Relaxed structures: Al6P4SbAs

In Al6P4SbAs, every Al atom was replaced by Ga or In. Each began in the structure of Al6P4SbAs, and the atoms and the lattice relaxed within its symmetry.

Ga6P4SbAs (Cm), held on the lattice of Al6P4SbAs, relaxed in PBEsol (VASP):
{"group": "Cm", "cell": {"a": 6.876, "b": 11.914, "c": 6.876, "beta": 109.42}, "sites": [["As", "2a", 0.125, 0.5, 0.8754], ["Ga", "2a", 0.0019, 0, 0.9778], ["Ga", "2a", 0.0226, 0.5, 0.4991], ["Ga", "4b", 0.4908, 0.3194, 0.5073], ["Ga", "4b", 0.4972, 0.171, 0.0041], ["P", "4b", 0.1248, 0.1698, 0.8743], ["P", "4b", 0.1254, 0.3333, 0.375], ["Sb", "2a", 0.1242, 0, 0.3765]]}
